Relaxed structures: W2CoNi

Films of W2CoNi with (110) faces were cut to different thicknesses. Each has the bulk's composition, and bare surfaces. Indices refer to the conventional cell of the ordered crystal (Pmmm). On the tetragonal axes of the simpler crystal in which Co and Ni aren't told apart, (110) is of the type {101}. The in-plane lattice was held at the bulk's, and all atoms relaxed.

The (110) surface of W2CoNi (Pmmm), 4.3 Å film, relaxed in PBEsol (GPAW):
8
Lattice="5.2736 0.0001 0 -0.0001 4.5413 0 0 0 15.1475" pbc="T T F"
Ni 0 3.36 6.231
Co 2.637 3.36 6.282
W 1.343 1.089 6.778
W 3.931 1.09 6.778
W 1.343 3.364 8.369
W 3.931 3.364 8.369
Ni 0 1.094 8.916
Co 2.637 1.093 8.866

The (110) surface of W2CoNi (Pmmm), 6.4 Å film, relaxed in PBEsol (GPAW):
12
Lattice="5.2736 0.0001 0 -0.0001 4.5413 0 0 0 17.2949" pbc="T T F"
Ni 0 3.041 6.53
W 1.343 0.781 6.563
W 3.932 0.781 6.563
Co 2.637 3.057 6.586
Ni 0 1.455 8.647
Co 2.637 1.455 8.647
W 1.321 3.726 8.647
W 3.953 3.726 8.647
W 1.343 2.13 10.732
W 3.932 2.13 10.732
Co 2.637 4.395 10.709
Ni 0 4.41 10.765

The (110) surface of W2CoNi (Pmmm), 8.6 Å film, relaxed in PBEsol (GPAW):
16
Lattice="5.2736 0.0001 0 -0.0001 4.5413 0 0 0 19.4423" pbc="T T F"
Ni 0 3.032 6.525
W 1.341 0.776 6.567
W 3.933 0.776 6.567
Co 2.637 3.056 6.571
W 1.327 3.69 8.605
W 3.947 3.691 8.605
Ni 0 1.421 8.688
Co 2.637 1.415 8.669
W 1.327 2.218 10.837
W 3.947 2.218 10.837
Ni 0 4.488 10.754
Co 2.637 4.494 10.773
W 1.341 0.591 12.876
W 3.933 0.591 12.876
Ni 0 2.877 12.917
Co 2.637 2.853 12.871
